Relaxed structures: Mn2Ag2AlS6

Films of Mn2Ag2AlS6 with (010) faces were cut to different thicknesses. Each has the bulk's composition, and bare surfaces. Indices refer to the conventional cell of the ordered crystal (C2/m). The in-plane lattice was held at the bulk's, and all atoms relaxed.

The (010) surface of Mn2Ag2AlS6 (C2/m), 5.1 Å film, spin-polarized, relaxed in PBEsol:
11
Lattice="7.5409 0 0 -1.7313 5.5547 0 0 0 16.728" pbc="T T F"
S 4.431 2.09 6.574
S 1.378 3.464 6.574
Ag -0.866 2.777 6.916
Mn 3.77 0 6.964
S 2.115 0.543 8.364
Al 2.905 2.777 8.364
S 3.695 5.012 8.364
Mn 3.77 0 9.764
Ag -0.866 2.777 9.812
S 4.431 2.09 10.154
S 1.378 3.464 10.154

The (010) surface of Mn2Ag2AlS6 (C2/m), 15.2 Å film, spin-polarized, relaxed in PBEsol:
33
Lattice="7.5409 0 0 -1.7313 5.5547 0 0 0 26.8594" pbc="T T F"
S 4.473 2.056 6.572
S 1.337 3.498 6.572
Ag -0.866 2.777 7.036
Mn 3.77 0 7.104
Al 2.905 2.777 8.163
S 2.133 0.532 8.479
S 3.676 5.023 8.479
Mn 3.77 0 10.019
S 4.388 2.228 10.069
Ag -0.866 2.777 10.057
S 1.421 3.327 10.069
Ag 0 0 11.489
S 2.263 0.559 11.686
S 3.546 4.996 11.686
Mn 2.905 2.777 11.784
Al 3.77 0 13.43
S 4.419 2.287 13.43
S 1.391 3.268 13.43
Mn 2.905 2.777 15.075
S 2.263 0.559 15.173
S 3.546 4.996 15.173
Ag 0 0 15.371
Mn 3.77 0 16.841
S 4.388 2.228 16.791
Ag -0.866 2.777 16.802
S 1.421 3.327 16.791
S 2.133 0.532 18.38
S 3.676 5.023 18.38
Al 2.905 2.777 18.697
Mn 3.77 0 19.756
Ag -0.866 2.777 19.823
S 4.473 2.056 20.288
S 1.337 3.498 20.288
